Relaxed structures: CuGa2Al3O8

Shear strain was applied to CuGa2Al3O8 between [001] and [010]. The strain is the decrease of the right angle between them, in hundredths of a radian. Indices refer to the conventional cell of the ordered crystal (Cm). Only the atoms relaxed in the strained cells.

CuGa2Al3O8 (Cm), +3.38% shear strain between [001] and [010], relaxed in PBEsol (VASP):
14
Lattice="0.0503 2.9786 0 5.0532 0.0854 0.0002 -0.5671 -1.4984 -9.9625" pbc="T T T"
Al 1.892 0.057 -9.937
Al 4.478 -1.37 -9.792
O 2.83 1.579 -9.045
O 0.219 0.042 -8.773
Cu 2.645 1.452 -7.154
Al 0.19 0.047 -6.924
O 4.522 1.635 -6.415
O 1.751 0.053 -6.019
Ga 1.917 -0.017 -4.227
O 0.194 -0.072 -3.45
O 2.779 1.464 -3.529
Ga 4.478 1.513 -2.728
O 4.23 1.58 -0.922
O 1.566 0.053 -0.782
